Relaxed structures: VWSi4

Films of VWSi4 with (100) faces were cut to different thicknesses. Each has the bulk's composition, and bare surfaces. Indices refer to the conventional cell of the ordered crystal (C2/m). On the tetragonal axes of the simpler crystal in which V and W aren't told apart, (100) is of the type {001}. The in-plane lattice was held at the bulk's, and all atoms relaxed.

The (100) surface of VWSi4 (C2/m), 3.9 Å film, relaxed in PBE (GPAW):
6
Lattice="3.1976 0 0 0 6.3687 0 0 0 15.6076" pbc="T T F"
Si 0 0.025 6.578
Si 0 3.162 6.578
V 1.599 1.593 7.804
W 1.599 4.778 7.804
Si 0 0.025 9.029
Si 0 3.162 9.03

The (100) surface of VWSi4 (C2/m), 7.9 Å film, relaxed in PBE (GPAW):
12
Lattice="3.1976 0 0 0 6.3687 0 0 0 19.534" pbc="T T F"
Si 0 0.041 6.636
Si 0 3.146 6.624
V 1.599 1.595 7.83
W 1.599 4.776 7.82
Si 0 0.035 9.13
Si 0 3.153 9.126
Si 1.599 1.561 10.404
Si 1.599 4.812 10.408
V 0 0.001 11.704
W 0 3.189 11.714
Si 1.599 1.555 12.898
Si 1.599 4.818 12.91

The (100) surface of VWSi4 (C2/m), 11.8 Å film, relaxed in PBE (GPAW):
18
Lattice="3.1976 0 0 0 6.3687 0 0 0 23.4604" pbc="T T F"
Si 0 0.037 6.63
Si 0 3.152 6.616
V 1.599 1.594 7.822
W 1.599 4.778 7.824
Si 0 0.039 9.128
Si 0 3.147 9.112
Si 1.599 1.557 10.433
Si 1.599 4.815 10.435
V 0 0.002 11.73
W 0 3.187 11.73
Si 1.599 1.558 13.026
Si 1.599 4.816 13.028
Si 0 3.226 14.348
Si 0 6.335 14.333
W 1.599 1.595 15.637
V 1.599 4.78 15.639
Si 0 3.221 16.845
Si 0 6.336 16.83

The (100) surface of VWSi4 (C2/m), 15.7 Å film, relaxed in PBE (GPAW):
24
Lattice="3.1976 0 0 0 6.3687 0 0 0 27.3867" pbc="T T F"
Si 0 0.038 6.637
Si 0 3.152 6.621
V 1.599 1.594 7.821
W 1.599 4.778 7.821
Si 0 0.037 9.134
Si 0 3.149 9.119
Si 1.599 1.559 10.434
Si 1.599 4.815 10.437
V 0 0.001 11.726
W 0 3.188 11.731
Si 1.599 1.555 13.017
Si 1.599 4.818 13.031
Si 0 3.227 14.37
Si 0 6.333 14.356
W 1.599 1.594 15.655
V 1.599 4.781 15.661
Si 0 6.336 16.95
Si 0 3.224 16.952
Si 1.599 1.634 18.268
Si 1.599 4.746 18.253
W 0 0.005 19.565
V 0 3.188 19.566
Si 1.599 4.745 20.75
Si 1.599 1.631 20.765
